Computed properties of HfTi2PdNi3P4 (Pm)

HfTi2PdNi3P4 was derived from HfTi2PdNi3As4 (Pm) by replacing As by P.

How was it computed?
r2SCAN: meta-GGA DFT (our DFT code), gave the structure
HSE06: hybrid DFT (our DFT code), relaxed for itself
PBEsol: plane-wave DFT (our DFT code), relaxed for itself

Computing times, on virtual CPUs of a shared AMD EPYC server
Method | k-points | One run
r2SCAN (our DFT code) | 5×8×4 | 2 min on 1 CPU
PBEsol (our DFT code) | 5×8×4 | 75 s on 1 CPU
LAK (VASP) | 5×8×4 | not given
MS-B86bl (VASP) | 5×8×4 | not given
HSE06 (our DFT code) | 5×8×4 | 3.5 min on 4 CPUs
HSE03 (our DFT code) | 5×8×4 | 3.2 min on 4 CPUs
PBEsol+DMFT (w2dynamics) | 10×6×6 | not given
One run is the wall time to compute the 11-atom cell from scratch, at fixed geometry with those k-points, plus any analysis of its bands, orbitals and charges, which differs between methods. DMFT's k-points and times are for primitive cells, which can have fewer atoms, and one run covers its bands and all the iterations of its loop.

The properties listed below are for a state with no moment on Ni. The formation energy's elemental references include orthorhombic P. HSE06 tends to make a metal's bands too wide and its moments too large, so a GGA is often nearer to measurement. The density of states is a broadened average over interpolated bands, and can be 20% or more from the value at the Fermi level itself.

Where are the atoms?
{"space_group": "Pm (No. 6)", "abc_angstrom": [6.153, 3.622, 6.986], "angles": [90, 90.14, 90], "sites": [["Ti", "1b", 0.9356, 0.5, 0.6224], ["Ti", "1b", 0.4439, 0.5, 0.4875], ["Ni", "1a", 0.6213, 0, 0.7456], ["Ni", "1a", 0.0942, 0, 0.3719], ["Ni", "1b", 0.8287, 0.5, 0.2532], ["P", "1a", 0.7224, 0, 0.4264], ["P", "1a", 0.2286, 0, 0.668], ["P", "1b", 0.7105, 0.5, 0.9308], ["P", "1b", 0.2135, 0.5, 0.2102], ["Pd", "1b", 0.33, 0.5, 0.8825], ["Hf", "1a", 0.995, 0, 0.9961]]}

What is known of its stability?
At 0 K, PBEsol finds no imaginary vibration at the zone centre.

What does the calculation predict?
Property | r2SCAN | HSE06 | PBEsol
Formation energy (eV/atom) | −1.006 | −1.056 | −1.022
Volume per atom (Å³) | 14.16 | 14.06 | 13.89
Bulk modulus (GPa) | 169 | n/a | 176
Density of states within 0.4 eV of E_F (states/eV per atom) | 0.34 | 0.17 | 0.38

It has no band gap in r2SCAN, and the states at the Fermi level are mainly Ti d and Ni d. It has none in HSE06 or HSE03 either. Dynamical mean-field theory (PBEsol+DMFT in w2dynamics; U = 8.5 eV and J = 0.93 eV on Ni d; U = 5.1 eV and J = 0.7 eV on Pd d; U = 3.7 eV and J = 0.57 eV on Ti d; a static U of 2 eV on P p) describes the paramagnet at 600 K. Such results depend on U and J, and some true Mott insulators stay metals. The paramagnet is a Fermi liquid. It has a mass enhancement of 1.2 and no large unscreened d moment.